Crystal record: InGe2GaSe5 (P3m1)

InGe2GaSe5 was derived from ScGe2SbTe5 (P3m1; itself made from Ge2Sb2Te5 by substitution) by replacing Sb by Ga, then replacing Te by Se, then replacing Sc by In.

rVV10: plane-wave DFT, gave the structure

Computing times, on virtual CPUs of a shared Intel Xeon (Granite Rapids) server
Method | k-points | One run
rVV10 | 9×9×2 | 1.8 min on 1 CPU
One run is the wall time to compute the 9-atom cell from scratch, at fixed geometry with those k-points, plus any analysis of its bands, orbitals and charges, which differs between methods.

A machine-learned potential finds that this structure, once disturbed, distorts and gains at least 30 meV per atom. The density of states is a broadened average over interpolated bands, and can be 20% or more from the value at the Fermi level itself. The orbitals' densities at the program's own Fermi level add up to more than the rVV10 density of states. Two such values in three are over 10% too low, and some by half. The geometry comes from the rVV10 functional, which tends to make lattice constants too large, by up to about 3%.

The crystal is trigonal (P3m1). Its primitive cell in POSCAR format:
InGe2GaSe5
1.0
-1.9929 -3.4518 0
3.9858 0 0
0 0 15.8881
In Ge Ga Se
1 2 1 5
Direct
0 0 0.3271
0.3333 0.6667 0.1019
0.6667 0.3333 0.8893
0 0 0.6725
0 0 0.9982
0.6667 0.3333 0.2078
0.3333 0.6667 0.7894
0.3333 0.6667 0.4154
0.6667 0.3333 0.5984

Method | Formation energy (eV/atom) | Volume per atom (Å³) | Density of states at E_F (states/eV per atom)
rVV10 | −0.343 | 24.29 | 0.10

It has no band gap in rVV10.